Relaxed structures: InGaN2

In InGaN2, every Ga atom was replaced by B, Sc or As. Each began in the structure of InGaN2, and the atoms and the lattice relaxed within its symmetry.

InBN2 (P-4m2), relaxed in LAK (VASP):
{"group": "P-4m2", "cell": {"a": 2.96, "c": 4.703}, "sites": [["B", "1a", 0, 0, 0], ["In", "1c", 0.5, 0.5, 0.5], ["N", "2g", 0, 0.5, 0.8262]]}

InScN2 (P-4m2), relaxed in LAK (VASP):
{"group": "P-4m2", "cell": {"a": 3.543, "c": 4.948}, "sites": [["In", "1c", 0.5, 0.5, 0.5], ["N", "2g", 0, 0.5, 0.7625], ["Sc", "1a", 0, 0, 0]]}

InAsN2 (P-4m2), unstable to distortion according to a learned potential, relaxed in PBE (VASP):
{"group": "P-4m2", "cell": {"a": 3.712, "c": 4.396}, "sites": [["As", "1a", 0, 0, 0], ["In", "1c", 0.5, 0.5, 0.5], ["N", "2g", 0, 0.5, 0.7809]]}

InAsN2 (P-4m2), unstable to distortion according to a learned potential, relaxed in PBEsol (Quantum ESPRESSO):
{"group": "P-4m2", "cell": {"a": 3.687, "c": 4.251}, "sites": [["As", "1a", 0, 0, 0], ["In", "1c", 0.5, 0.5, 0.5], ["N", "2g", 0, 0.5, 0.7841]]}

InAsN2 (P-4m2), unstable to distortion according to a learned potential, relaxed in LAK (VASP):
{"group": "P-4m2", "cell": {"a": 3.72, "c": 4.406}, "sites": [["As", "1a", 0, 0, 0], ["In", "1c", 0.5, 0.5, 0.5], ["N", "2g", 0, 0.5, 0.7807]]}

InScN2 (P-4m2), held on the lattice of InGaN2, relaxed in PBE (VASP):
{"group": "P-4m2", "cell": {"a": 3.378, "c": 4.841}, "sites": [["In", "1c", 0.5, 0.5, 0.5], ["N", "2g", 0, 0.5, 0.7629], ["Sc", "1a", 0, 0, 0]]}

InScN2 (P-4m2), held on the lattice of InGaN2, relaxed in LAK (VASP):
{"group": "P-4m2", "cell": {"a": 3.379, "c": 4.868}, "sites": [["In", "1c", 0.5, 0.5, 0.5], ["N", "2g", 0, 0.5, 0.7611], ["Sc", "1a", 0, 0, 0]]}
